Relaxed structures: Sr4Zn3Si

One point defect at a time was put into Sr4Zn3Si: Zn vacancy (site 2 of 3); Zn vacancy (site 3 of 3); H interstitial. The perfect cell has 32 atoms. Its lattice was held, and the atoms relaxed.

A neutral Zn vacancy (site 2 of 3) in Sr4Zn3Si (Pmm2), 32-atom cell, relaxed in r2SCAN:
{"group": "Fmm2", "cell": {"a": 9.344, "b": 17.68, "c": 23.728}, "sites": [["Si", "8c", 0, 0.1216, 0.7119], ["Si", "8c", 0, 0.1349, 0.2142], ["Sr", "4a", 0, 0, 0.503], ["Sr", "4a", 0, 0, 0.9964], ["Sr", "8b", 0.25, 0.25, 0.2517], ["Sr", "8c", 0, 0.1217, 0.8516], ["Sr", "8c", 0, 0.126, 0.3548], ["Sr", "8c", 0, 0.2495, 0.0025], ["Sr", "8d", 0.2288, 0, 0.2449], ["Sr", "16e", 0.2467, 0.1268, 0.1151], ["Zn", "4a", 0, 0, 0.6586], ["Zn", "8b", 0.25, 0.25, 0.4024], ["Zn", "8c", 0, 0.2468, 0.6567], ["Zn", "8d", 0.2448, 0, 0.3987], ["Zn", "16e", 0.2493, 0.1243, 0.9553]]}

A neutral Zn vacancy (site 2 of 3) in Sr4Zn3Si (Pmm2), 32-atom cell, relaxed in PBEsol:
{"group": "Fmm2", "cell": {"a": 9.221, "b": 17.453, "c": 23.354}, "sites": [["Si", "8c", 0, 0.1222, 0.7115], ["Si", "8c", 0, 0.1334, 0.2134], ["Sr", "4a", 0, 0, 0.5035], ["Sr", "4a", 0, 0, 0.9974], ["Sr", "8b", 0.25, 0.25, 0.2519], ["Sr", "8c", 0, 0.1219, 0.8519], ["Sr", "8c", 0, 0.1257, 0.3546], ["Sr", "8c", 0, 0.2499, 0.0028], ["Sr", "8d", 0.2308, 0, 0.2454], ["Sr", "16e", 0.2467, 0.1263, 0.1141], ["Zn", "4a", 0, 0, 0.6572], ["Zn", "8b", 0.25, 0.25, 0.4017], ["Zn", "8c", 0, 0.2471, 0.6561], ["Zn", "8d", 0.2452, 0, 0.3985], ["Zn", "16e", 0.2494, 0.1243, 0.957]]}

A neutral Zn vacancy (site 3 of 3) in Sr4Zn3Si (Pmm2), 32-atom cell, relaxed in r2SCAN:
{"group": "Fmm2", "cell": {"a": 9.344, "b": 17.68, "c": 23.728}, "sites": [["Si", "8b", 0.25, 0.25, 0.0876], ["Si", "8d", 0.2497, 0, 0.5885], ["Sr", "4a", 0, 0, 0.4882], ["Sr", "4a", 0, 0, 0.9924], ["Sr", "8b", 0.25, 0.25, 0.2289], ["Sr", "8c", 0, 0.1244, 0.126], ["Sr", "8c", 0, 0.125, 0.6237], ["Sr", "8c", 0, 0.2498, 0.9886], ["Sr", "8d", 0.2392, 0, 0.7302], ["Sr", "16e", 0.2494, 0.1251, 0.876], ["Zn", "4a", 0, 0, 0.3286], ["Zn", "8c", 0, 0.1248, 0.2764], ["Zn", "8c", 0, 0.1302, 0.7729], ["Zn", "8c", 0, 0.2497, 0.3313], ["Zn", "16e", 0.2493, 0.125, 0.0303]]}

A neutral Zn vacancy (site 3 of 3) in Sr4Zn3Si (Pmm2), 32-atom cell, relaxed in PBEsol:
{"group": "Fmm2", "cell": {"a": 9.221, "b": 17.453, "c": 23.354}, "sites": [["Si", "8b", 0.25, 0.25, 0.0872], ["Si", "8d", 0.2495, 0, 0.5879], ["Sr", "4a", 0, 0, 0.4872], ["Sr", "4a", 0, 0, 0.9914], ["Sr", "8b", 0.25, 0.25, 0.2291], ["Sr", "8c", 0, 0.1247, 0.1263], ["Sr", "8c", 0, 0.1249, 0.6243], ["Sr", "8c", 0, 0.25, 0.4876], ["Sr", "8d", 0.2412, 0, 0.7298], ["Sr", "16e", 0.2494, 0.1249, 0.8764], ["Zn", "4a", 0, 0, 0.3304], ["Zn", "8c", 0, 0.1248, 0.2756], ["Zn", "8c", 0, 0.1277, 0.7735], ["Zn", "8c", 0, 0.2498, 0.3329], ["Zn", "16e", 0.2491, 0.125, 0.0299]]}

A neutral H interstitial in Sr4Zn3Si (Pmm2), 32-atom cell, relaxed in r2SCAN:
{"group": "Fmm2", "cell": {"a": 9.344, "b": 17.68, "c": 23.728}, "sites": [["H", "4a", 0, 0, 0.1803], ["Si", "4a", 0, 0, 0.3399], ["Si", "4a", 0, 0, 0.8354], ["Si", "8c", 0, 0.2486, 0.8399], ["Sr", "4a", 0, 0, 0.4772], ["Sr", "4a", 0, 0, 0.9779], ["Sr", "8b", 0.25, 0.25, 0.2398], ["Sr", "8c", 0, 0.1189, 0.1291], ["Sr", "8c", 0, 0.1253, 0.6274], ["Sr", "8c", 0, 0.2493, 0.4801], ["Sr", "8d", 0.2322, 0, 0.2359], ["Sr", "16e", 0.246, 0.1247, 0.8747], ["Zn", "8b", 0.25, 0.25, 0.0806], ["Zn", "8c", 0, 0.1231, 0.7791], ["Zn", "8c", 0, 0.1276, 0.2848], ["Zn", "8d", 0.2403, 0, 0.5755], ["Zn", "16e", 0.2469, 0.1255, 0.0266]]}

A neutral H interstitial in Sr4Zn3Si (Pmm2), 32-atom cell, relaxed in PBEsol:
{"group": "Fmm2", "cell": {"a": 9.221, "b": 17.453, "c": 23.354}, "sites": [["H", "4a", 0, 0, 0.1816], ["Si", "4a", 0, 0, 0.3394], ["Si", "4a", 0, 0, 0.835], ["Si", "8c", 0, 0.2485, 0.839], ["Sr", "4a", 0, 0, 0.4776], ["Sr", "4a", 0, 0, 0.9778], ["Sr", "8b", 0.25, 0.25, 0.2385], ["Sr", "8c", 0, 0.1195, 0.1293], ["Sr", "8c", 0, 0.1252, 0.6278], ["Sr", "8c", 0, 0.2494, 0.4799], ["Sr", "8d", 0.2343, 0, 0.2351], ["Sr", "16e", 0.2473, 0.1248, 0.8751], ["Zn", "8b", 0.25, 0.25, 0.0823], ["Zn", "8c", 0, 0.1237, 0.7793], ["Zn", "8c", 0, 0.127, 0.2834], ["Zn", "8d", 0.242, 0, 0.578], ["Zn", "16e", 0.2474, 0.1255, 0.0258]]}
